Tetragonal Ni2ReO6 from first principles

The starting structure is that of ReRh2O6 (P42/mnm), with Rh replaced by Ni.

VASP relaxed the atoms and the lattice in PBE+U, with PBE PAW potentials (O, Ni_pv, Re), a 520 eV cutoff, Gaussian smearing of 0.05 eV, U = 6.2 eV on Ni d and 5×5×3 k-points along the computed cell's own vectors. r2SCAN was run once at that geometry, with no U, from the same starting spins. The spins are collinear and spin–orbit coupling is left out, so no moment has an orbital part. An atom's moment is the part within a sphere round it, so the atoms' moments needn't add up to the cell's. In a test, such moments on V to Ni lay typically 0.2 to 0.4 μB from measured ordered moments. In a test, a search of spin orders like the one below ended with antiparallel spins for three in four known antiferromagnets, and with parallel ones for seven in eight ferromagnets.

Computing times, on virtual CPUs of a shared server
Method | k-points | Work | Runs | Total CPU time
PBE+U (VASP) | 5×5×3 | 1 cell of 18 atoms, relaxed | 10 | 2.8 h
r2SCAN (VASP) | 5×5×3 | 1 cell of 18 atoms, fixed geometry | 1 | 23 min
A total includes any relaxation, mostly from another method's geometry, and further runs for band edges, spin states, other properties or references, whose cells and meshes can differ.

In a metal, r2SCAN tends to overstate moments. The PBE+U formation energy is against the pure elements, each relaxed by the same method but with no U on Ni. It includes the fitted corrections of Wang et al. (2021) that the Materials Project uses: −0.687 eV for each O and −2.541 eV for each Ni. In a test on known compounds, such values lay typically 0.05 eV per atom from measured enthalpies, and over 0.18 in one case of ten. It doesn't show whether the crystal is stable against other compounds.

The crystal is tetragonal (P42/mnm). Its 18-atom cell in JSON:
{"lattice_angstrom": [[4.6513, 0.0, 0.0], [0.0, 4.6513, 0.0], [0.0, 0.0, 8.9526]], "species": ["O", "O", "O", "O", "O", "O", "O", "O", "O", "O", "O", "O", "Ni", "Ni", "Ni", "Ni", "Re", "Re"], "fractional": [[0.2925, 0.2925, 0.0], [0.7075, 0.7075, 0.0], [0.2075, 0.7925, 0.5], [0.7925, 0.2075, 0.5], [0.3064, 0.3064, 0.345], [0.6936, 0.6936, 0.655], [0.6936, 0.6936, 0.345], [0.1936, 0.8064, 0.845], [0.1936, 0.8064, 0.155], [0.3064, 0.3064, 0.655], [0.8064, 0.1936, 0.155], [0.8064, 0.1936, 0.845], [0.0, 0.0, 0.3359], [0.0, 0.0, 0.6641], [0.5, 0.5, 0.8359], [0.5, 0.5, 0.1641], [0.0, 0.0, 0.0], [0.5, 0.5, 0.5]]}

Spin moments in μB, in the same order of atoms:
PBE+U: −0.09 −0.09 −0.09 −0.09 −0.06 −0.06 −0.06 −0.06 −0.06 −0.06 −0.06 −0.06 1.66 1.66 1.66 1.66 0.18 0.18
r2SCAN: 0.01 0.01 0.01 0.01 0.01 0.01 0.01 0.01 0.01 0.01 0.01 0.01 1.37 1.37 1.37 1.37 0.20 0.20

Net spin moment of the 18-atom cell: PBE+U gives 6.01 μB, r2SCAN gives 5.99 μB
Formation energy: PBE+U gives −1.516 eV/atom
Volume: PBE+U gives 10.76 Å³ per atom

In PBE+U the state given has parallel spins, and no gap or one of under 0.1 eV. Its spins started with sizes of 3 μB on Ni and 1 μB on Re. The crystal was first relaxed from a start with parallel spins, and two other patterns of signs were then tried at that geometry. The first state is the one given. The nearest other had antiparallel spins that cancel, and lay 68 meV per atom of Ni above it. An order that wasn't tried may lie lower. The relaxation kept the symmetry of the atoms and their starting spins. Any distortions of under 0.02 Å were then averaged out.